WTi4C5 (R3m)

WTi4C5 was built from MoSi4C5 (R3m; itself made from SiC by substitution) by replacing Mo by W, then replacing Si by Ti.

r2SCAN: meta-GGA DFT (VASP), gave the structure
PBEsol: plane-wave DFT (VASP), relaxed for itself
PET-OMAD-S: machine-learned potential, relaxed for itself

Computing times, on virtual CPUs of a shared Intel Xeon server
Method | k-points | One run
r2SCAN (VASP) | 11×11×11 | 4.4 min on 8 CPUs
PBEsol (VASP) | 11×11×11 | 3.6 min on 4 CPUs
PET-OMAD-S | n/a | under 1 s on 1 CPU
One run is the wall time to compute the 10-atom cell from scratch, at fixed geometry with those k-points, plus any analysis of its bands, orbitals and charges, which differs between methods.

The cell's proportions changed by 42% as it relaxed. A machine-learned potential finds that this structure, once disturbed, distorts and gains at least 543 meV per atom. The formation energy's elemental references include diamond-cubic C. The density of states is a broadened average over interpolated bands, and can be 20% or more from the value at the Fermi level itself.

The crystal is trigonal (R3m). Its primitive cell in extended XYZ format, in Å:
10
Lattice="-1.7635 -3.0545 0 3.527 0 0 0 2.0363 10.6888" pbc="T T T"
C 0 0 4.77
C 0 -2.036 2.509
C 1.764 1.018 8.923
C 1.764 -1.018 6.721
C 0 0 0.262
Ti 0 0 2.302
Ti 1.764 1.018 6.565
Ti 1.764 -1.018 4.427
Ti 1.764 -1.018 8.736
W 0 -2.036 0.212

Method | Formation energy (eV/atom) | Volume per atom (Å³) | Density of states at E_F (states/eV per atom)
r2SCAN | −0.299 | 11.52 | 0.09
PBEsol | −0.185 | 11.19 | 0.10
PET-OMAD-S | −0.147 | 11.38 | n/a

It has no band gap in r2SCAN, and the states at the Fermi level are mainly Ti d and W d.

A sample of this composition has been made, with a cell that fits Fm-3m (Abdellaoui et al., 2021).

At 0 K, PET-OMAD-S finds it unstable against strain.